Relaxed structures: Au4AgCu2Sn5

One point defect at a time was put into Au4AgCu2Sn5: Cu vacancy (next to 3 Ag, 2 Au and 3 Sn); Sn vacancy (site 2 of 5); Ag-on-Sn antisite (site 5 of 5). The perfect cell has 36 atoms. Its lattice was held, and the atoms relaxed.

Au4AgCu2Sn5 (P3m1), relaxed in r2SCAN+D3(BJ):
{"group": "P3m1", "cell": {"a": 4.218, "c": 16.062}, "sites": [["Ag", "1c", "2/3", "1/3", 0.5932], ["Au", "1a", 0, 0, 0.1777], ["Au", "1a", 0, 0, 0.5029], ["Au", "1a", 0, 0, 0.8207], ["Au", "1a", 0, 0, 0.9984], ["Cu", "1a", 0, 0, 0.3399], ["Cu", "1a", 0, 0, 0.661], ["Sn", "1b", "1/3", "2/3", 0.0864], ["Sn", "1b", "1/3", "2/3", 0.4203], ["Sn", "1b", "1/3", "2/3", 0.723], ["Sn", "1c", "2/3", "1/3", 0.2686], ["Sn", "1c", "2/3", "1/3", 0.9079]]}

A neutral Cu vacancy (next to 3 Ag, 2 Au and 3 Sn) in Au4AgCu2Sn5 (P3m1), 36-atom cell, relaxed in r2SCAN:
{"group": "P31m", "cell": {"a": 7.362, "c": 16.129}, "sites": [["Ag", "3c", 0, 0.325, 0.4037], ["Au", "1a", 0, 0, 0.0023], ["Au", "1a", 0, 0, 0.1863], ["Au", "1a", 0, 0, 0.4953], ["Au", "1a", 0, 0, 0.8226], ["Au", "2b", "1/3", "2/3", 0.0025], ["Au", "2b", "1/3", "2/3", 0.1803], ["Au", "2b", "1/3", "2/3", 0.4946], ["Au", "2b", "1/3", "2/3", 0.8211], ["Cu", "1a", 0, 0, 0.6598], ["Cu", "2b", "1/3", "2/3", 0.3374], ["Cu", "2b", "1/3", "2/3", 0.6583], ["Sn", "3c", 0, 0.3306, 0.0945], ["Sn", "3c", 0, 0.3317, 0.7307], ["Sn", "3c", 0, 0.6667, 0.9143], ["Sn", "3c", 0, 0.6669, 0.5762], ["Sn", "3c", 0, 0.6843, 0.2827]]}

A neutral Cu vacancy (next to 3 Ag, 2 Au and 3 Sn) in Au4AgCu2Sn5 (P3m1), 36-atom cell, relaxed in PBEsol:
{"group": "P31m", "cell": {"a": 7.317, "c": 15.999}, "sites": [["Ag", "3c", 0, 0.3292, 0.4046], ["Au", "1a", 0, 0, 0.0023], ["Au", "1a", 0, 0, 0.1851], ["Au", "1a", 0, 0, 0.4915], ["Au", "1a", 0, 0, 0.8221], ["Au", "2b", "1/3", "2/3", 0.0024], ["Au", "2b", "1/3", "2/3", 0.1804], ["Au", "2b", "1/3", "2/3", 0.4948], ["Au", "2b", "1/3", "2/3", 0.8213], ["Cu", "1a", 0, 0, 0.6579], ["Cu", "2b", "1/3", "2/3", 0.3373], ["Cu", "2b", "1/3", "2/3", 0.6581], ["Sn", "3c", 0, 0.3316, 0.0947], ["Sn", "3c", 0, 0.3318, 0.7306], ["Sn", "3c", 0, 0.6669, 0.9138], ["Sn", "3c", 0, 0.6685, 0.5743], ["Sn", "3c", 0, 0.6892, 0.2865]]}

A neutral Cu vacancy (next to 3 Ag, 2 Au and 3 Sn) in Au4AgCu2Sn5 (P3m1), 36-atom cell, relaxed in r2SCAN+D3(BJ):
{"group": "P31m", "cell": {"a": 7.306, "c": 16.062}, "sites": [["Ag", "3c", 0, 0.3247, 0.4036], ["Au", "1a", 0, 0, 0.0023], ["Au", "1a", 0, 0, 0.186], ["Au", "1a", 0, 0, 0.4945], ["Au", "1a", 0, 0, 0.8226], ["Au", "2b", "1/3", "2/3", 0.0025], ["Au", "2b", "1/3", "2/3", 0.1805], ["Au", "2b", "1/3", "2/3", 0.4946], ["Au", "2b", "1/3", "2/3", 0.8212], ["Cu", "1a", 0, 0, 0.6594], ["Cu", "2b", "1/3", "2/3", 0.3374], ["Cu", "2b", "1/3", "2/3", 0.6582], ["Sn", "3c", 0, 0.3309, 0.0945], ["Sn", "3c", 0, 0.3318, 0.7304], ["Sn", "3c", 0, 0.6665, 0.9142], ["Sn", "3c", 0, 0.6672, 0.5766], ["Sn", "3c", 0, 0.6854, 0.2833]]}

A neutral Sn vacancy (site 2 of 5) in Au4AgCu2Sn5 (P3m1), 36-atom cell, relaxed in r2SCAN:
{"group": "P31m", "cell": {"a": 7.362, "c": 16.129}, "sites": [["Ag", "1a", 0, 0, 0.4043], ["Ag", "2b", "1/3", "2/3", 0.4057], ["Au", "3c", 0, 0.6579, 0.8238], ["Au", "3c", 0, 0.6677, 0.496], ["Au", "3c", 0, 0.6686, 0.0039], ["Au", "3c", 0, 0.6726, 0.1771], ["Cu", "3c", 0, 0.6601, 0.3369], ["Cu", "3c", 0, 0.6691, 0.6601], ["Sn", "1a", 0, 0, 0.7382], ["Sn", "2b", "1/3", "2/3", 0.0914], ["Sn", "2b", "1/3", "2/3", 0.7321], ["Sn", "3c", 0, 0.3243, 0.2754], ["Sn", "3c", 0, 0.3265, 0.9167], ["Sn", "3c", 0, 0.3322, 0.5793]]}

A neutral Sn vacancy (site 2 of 5) in Au4AgCu2Sn5 (P3m1), 36-atom cell, relaxed in PBEsol:
{"group": "P31m", "cell": {"a": 7.317, "c": 15.999}, "sites": [["Ag", "1a", 0, 0, 0.405], ["Ag", "2b", "1/3", "2/3", 0.406], ["Au", "3c", 0, 0.6587, 0.8241], ["Au", "3c", 0, 0.6674, 0.4957], ["Au", "3c", 0, 0.6696, 0.004], ["Au", "3c", 0, 0.6734, 0.1769], ["Cu", "3c", 0, 0.6614, 0.3371], ["Cu", "3c", 0, 0.6689, 0.66], ["Sn", "1a", 0, 0, 0.738], ["Sn", "2b", "1/3", "2/3", 0.0917], ["Sn", "2b", "1/3", "2/3", 0.7325], ["Sn", "3c", 0, 0.3266, 0.2757], ["Sn", "3c", 0, 0.3277, 0.9166], ["Sn", "3c", 0, 0.3323, 0.5782]]}

A neutral Sn vacancy (site 2 of 5) in Au4AgCu2Sn5 (P3m1), 36-atom cell, relaxed in r2SCAN+D3(BJ):
{"group": "P31m", "cell": {"a": 7.306, "c": 16.062}, "sites": [["Ag", "1a", 0, 0, 0.4044], ["Ag", "2b", "1/3", "2/3", 0.4058], ["Au", "3c", 0, 0.6581, 0.824], ["Au", "3c", 0, 0.6677, 0.4959], ["Au", "3c", 0, 0.672, 0.0042], ["Au", "3c", 0, 0.6762, 0.1767], ["Cu", "3c", 0, 0.6605, 0.3368], ["Cu", "3c", 0, 0.6694, 0.6601], ["Sn", "1a", 0, 0, 0.7382], ["Sn", "2b", "1/3", "2/3", 0.0916], ["Sn", "2b", "1/3", "2/3", 0.7316], ["Sn", "3c", 0, 0.3255, 0.275], ["Sn", "3c", 0, 0.328, 0.9167], ["Sn", "3c", 0, 0.3325, 0.5796]]}

A neutral Ag-on-Sn antisite (site 5 of 5) in Au4AgCu2Sn5 (P3m1), 36-atom cell, relaxed in r2SCAN:
{"group": "P31m", "cell": {"a": 7.362, "c": 16.129}, "sites": [["Ag", "1a", 0, 0, 0.4094], ["Ag", "1a", 0, 0, 0.7255], ["Ag", "2b", "1/3", "2/3", 0.4071], ["Au", "3c", 0, 0.6581, 0.0006], ["Au", "3c", 0, 0.6614, 0.4981], ["Au", "3c", 0, 0.6685, 0.8209], ["Au", "3c", 0, 0.6718, 0.1794], ["Cu", "3c", 0, 0.6621, 0.6599], ["Cu", "3c", 0, 0.6667, 0.3397], ["Sn", "1a", 0, 0, 0.0854], ["Sn", "2b", "1/3", "2/3", 0.0931], ["Sn", "2b", "1/3", "2/3", 0.7334], ["Sn", "3c", 0, 0.3251, 0.5842], ["Sn", "3c", 0, 0.3282, 0.91], ["Sn", "3c", 0, 0.3323, 0.278]]}

A neutral Ag-on-Sn antisite (site 5 of 5) in Au4AgCu2Sn5 (P3m1), 36-atom cell, relaxed in PBEsol:
{"group": "P31m", "cell": {"a": 7.317, "c": 15.999}, "sites": [["Ag", "1a", 0, 0, 0.4102], ["Ag", "1a", 0, 0, 0.7251], ["Ag", "2b", "1/3", "2/3", 0.4072], ["Au", "3c", 0, 0.659, 0.0005], ["Au", "3c", 0, 0.6606, 0.4979], ["Au", "3c", 0, 0.6707, 0.821], ["Au", "3c", 0, 0.6718, 0.1792], ["Cu", "3c", 0, 0.6621, 0.6599], ["Cu", "3c", 0, 0.6674, 0.3398], ["Sn", "1a", 0, 0, 0.0857], ["Sn", "2b", "1/3", "2/3", 0.0931], ["Sn", "2b", "1/3", "2/3", 0.734], ["Sn", "3c", 0, 0.3246, 0.5835], ["Sn", "3c", 0, 0.33, 0.9097], ["Sn", "3c", 0, 0.3332, 0.2786]]}

A neutral Ag-on-Sn antisite (site 5 of 5) in Au4AgCu2Sn5 (P3m1), 36-atom cell, relaxed in r2SCAN+D3(BJ):
{"group": "P31m", "cell": {"a": 7.306, "c": 16.062}, "sites": [["Ag", "1a", 0, 0, 0.4095], ["Ag", "1a", 0, 0, 0.725], ["Ag", "2b", "1/3", "2/3", 0.4071], ["Au", "3c", 0, 0.6581, 0.0006], ["Au", "3c", 0, 0.6612, 0.4981], ["Au", "3c", 0, 0.6694, 0.8209], ["Au", "3c", 0, 0.672, 0.1794], ["Cu", "3c", 0, 0.6617, 0.6599], ["Cu", "3c", 0, 0.667, 0.3397], ["Sn", "1a", 0, 0, 0.0853], ["Sn", "2b", "1/3", "2/3", 0.0932], ["Sn", "2b", "1/3", "2/3", 0.7333], ["Sn", "3c", 0, 0.325, 0.5844], ["Sn", "3c", 0, 0.3287, 0.91], ["Sn", "3c", 0, 0.3329, 0.278]]}
